Crystal record: TaNb4C2N3 (R-3m)

The starting structure is that of NbN (Fm-3m), with 1/5 of the Nb replaced by Ta and 2/5 of the N replaced by C in one ordered arrangement.

The geometry is from PBEsol (VASP, 520 eV cutoff) under symmetry constraints. Values from the machine-learned potential PET-OMAD-S follow a separate relaxation.

Computing times, on virtual CPUs of a shared server
Method | k-points | One run
PBEsol (VASP) | 12×12×12 | 2.7 min on 8 CPUs
r2SCAN (VASP) | 12×12×12 | 6.2 min on 12 CPUs
PET-OMAD-S | n/a | under 1 s on 1 CPU
One run is the wall time to compute the 10-atom cell from scratch, at fixed geometry with those k-points, plus any analysis of its bands, orbitals and charges, which differs between methods.

A machine-learned potential finds that this structure, once disturbed, distorts and gains at least 28 meV per atom. The density of states is a broadened average over interpolated bands, and can be 20% or more from the value at the Fermi level itself. The formation energy's elemental references include diamond-cubic C.

Formation energy (eV/atom): PBEsol gives −0.996, PET-OMAD-S gives −0.985
Volume per atom (Å³): PBEsol gives 10.70, PET-OMAD-S gives 10.73
Bulk modulus (GPa): PET-OMAD-S gives 286
Density of states at E_F (states/eV per atom): PBEsol gives 0.41

It has no band gap in PBEsol, and the states at the Fermi level are mainly Nb d.

At 0 K, PET-OMAD-S finds it unstable, with imaginary vibration in a supercell of 40 atoms (down to 189i cm⁻¹).

data_TaNb4C2N3
_symmetry_space_group_name_H-M 'R-3m'
_symmetry_Int_Tables_number 166
_cell_length_a 3.119
_cell_length_b 3.119
_cell_length_c 38.084
_cell_angle_alpha 90
_cell_angle_beta 90
_cell_angle_gamma 120
loop_
_atom_site_label
_atom_site_fract_x
_atom_site_fract_y
_atom_site_fract_z
C1 0 0 0.2997
N1 0 0 0.1015
N2 0 0 0.5
Nb1 0 0 0.199
Nb2 0 0 0.4003
Ta1 0 0 0